Cubic SrGa2O4 from first principles

This crystal was derived from SrIn2O4 (Fd-3m) by replacing In by Ga.

Method
The geometry is from HSE06 (420 eV cutoff) under symmetry constraints. Values from r2SCAN and the machine-learned potential MACE-MPA-0 follow a separate relaxation.

Computing times, on virtual CPUs of a shared AMD EPYC server
Method | k-points | One run
HSE06 | 5×5×5 | 31 s on 4 CPUs
r2SCAN | 5×5×5 | 22 s on 1 CPU
r2SCAN+D3(BJ)-ATM | 5×5×5 | 11 s on 1 CPU
r2SCANh | 3×3×3 | 42 s on 1 CPU
MACE-MPA-0 | n/a | under 1 s on 1 CPU
One run is the wall time to compute the 14-atom cell from scratch, at fixed geometry with those k-points, plus any analysis of its bands, orbitals and charges, which differs between methods. Semilocal runs correct the energies, forces and stresses of r2SCANh for a coarse k-mesh, and a single run's time leaves them out.

Structure
The crystal is cubic (Fd-3m). Its primitive cell in POSCAR format:
SrGa2O4
1.0
0 4.4409 4.4409
4.4409 0 4.4409
4.4409 4.4409 0
O Sr Ga
8 2 4
Direct
0.8971 0.8971 0.8971
0.3529 0.3529 0.3529
0.9414 0.3529 0.3529
0.3086 0.8971 0.8971
0.8971 0.8971 0.3086
0.3529 0.3529 0.9414
0.3529 0.9414 0.3529
0.8971 0.3086 0.8971
0.75 0.75 0.75
0.5 0.5 0.5
0.125 0.125 0.125
0.625 0.125 0.125
0.125 0.125 0.625
0.125 0.625 0.125

Sr has 4 O at 2.26 Å; Ga has 6 O at 2.04 Å.

Properties
Property | Method and value
Band gap (eV) | HSE06 gives 3.80, r2SCAN gives 2.71
Formation energy (eV/atom) | HSE06 gives −2.087, r2SCAN gives −2.229, MACE-MPA-0 gives −2.173
Volume per atom (Å³) | HSE06 gives 12.51, r2SCAN gives 12.55, MACE-MPA-0 gives 13.14
Bulk modulus (GPa) | HSE06 gives 155, r2SCAN gives 153, MACE-MPA-0 gives 123
Harmonic-mean electron mass (m_e) | r2SCAN gives 0.298

In HSE06 the gap is indirect.

Stability
At 0 K, PBEsol in a DFT program finds no imaginary vibration at the zone centre.